Relaxed structures: ScAg2

In ScAg2, every Sc atom was replaced by Y or Lu. Each began in the structure of ScAg2, and the atoms and the lattice relaxed within its symmetry.

ScAg2 (I4/mmm), relaxed in PBEsol (VASP):
{"group": "I4/mmm", "cell": {"a": 3.503, "c": 8.805}, "sites": [["Ag", "4e", 0, 0, 0.3331], ["Sc", "2a", 0, 0, 0]]}

ScAg2 (I4/mmm), relaxed in r2SCAN (VASP):
{"group": "I4/mmm", "cell": {"a": 3.537, "c": 8.915}, "sites": [["Ag", "4e", 0, 0, 0.3332], ["Sc", "2a", 0, 0, 0]]}

YAg2 (I4/mmm), relaxed in PBEsol (VASP):
{"group": "I4/mmm", "cell": {"a": 3.671, "c": 9.118}, "sites": [["Ag", "4e", 0, 0, 0.329], ["Y", "2a", 0, 0, 0]]}

LuAg2 (I4/mmm), relaxed in PBEsol (VASP):
{"group": "I4/mmm", "cell": {"a": 3.602, "c": 9.022}, "sites": [["Ag", "4e", 0, 0, 0.3304], ["Lu", "2a", 0, 0, 0]]}

LuAg2 (I4/mmm), held on the lattice of ScAg2, relaxed in PBEsol (VASP):
{"group": "I4/mmm", "cell": {"a": 3.503, "c": 8.805}, "sites": [["Ag", "4e", 0, 0, 0.33], ["Lu", "2a", 0, 0, 0]]}
